Computed properties of VRh2Cu (Ama2)

VRh2Cu was built from VRh2Pt (Ama2) by replacing Pt by Cu.

The geometry is from r2SCAN (500 eV cutoff) under symmetry constraints. Values from the hybrid HSE06 and PBEsol follow a separate relaxation.

Computing times, on virtual CPUs of a shared AMD EPYC server
Method | k-points | One run
r2SCAN | 9×8×8 | 2.5 min on 1 CPU
PBEsol | 9×8×8 | 95 s on 1 CPU
r2SCAN+D3(BJ)-ATM+SOC | 9×8×8 | 3.5 min on 2 CPUs
HSE06 | 7×7×7 | 80 s on 6 CPUs
One run is the wall time to compute the 8-atom cell from scratch, at fixed geometry with those k-points, plus any analysis of its bands, orbitals and charges, which differs between methods.

The resistivity is only the part that phonons cause in a perfect, ordered crystal, by the Boltzmann equation with harmonic phonons and no thermal expansion. In tests, half of 74 compounds measured 1.1 to 2 times r2SCAN's value, or 1.2 to 2.1 times PBEsol's, in part from their defects. A quarter measured more, carbides often several times as much, and a few about a third less than was computed. The mean over directions is the inverse of the mean conductivity, and is near a polycrystal's value. HSE06 tends to make a metal's bands too wide and its moments too large, so a GGA is often nearer to measurement.

Property | Method and value
Formation energy (eV/atom) | r2SCAN gives −0.269, HSE06 gives −0.304, PBEsol gives −0.254
Volume per atom (Å³) | r2SCAN gives 12.97, HSE06 gives 12.87, PBEsol gives 12.79
Resistivity from phonons at 300 K (mean over directions), in μΩ cm | r2SCAN gives 52.0, PBEsol gives 44.8
Bulk modulus (GPa) | PBEsol gives 250

It has no band gap in r2SCAN, and the states at the Fermi level are mainly V d and Rh d. It has none in HSE06 either.

At 0 K, r2SCAN finds no imaginary vibration in a supercell of 96 atoms.

The crystal is orthorhombic (Ama2). Its primitive cell in fractional coordinates:
a, b, c = 4.283, 5.364, 5.364 Å; α, β, γ = 122.64°, 90°, 90°
V 0.75 0.1826 0.8378
V 0.25 0.8378 0.1826
Rh 0.75 0.6615 0.3231
Rh 0.25 0.3231 0.6615
Rh 0.75 0.6804 0.8365
Rh 0.25 0.8365 0.6804
Cu 0.75 0.1755 0.3314
Cu 0.25 0.3314 0.1755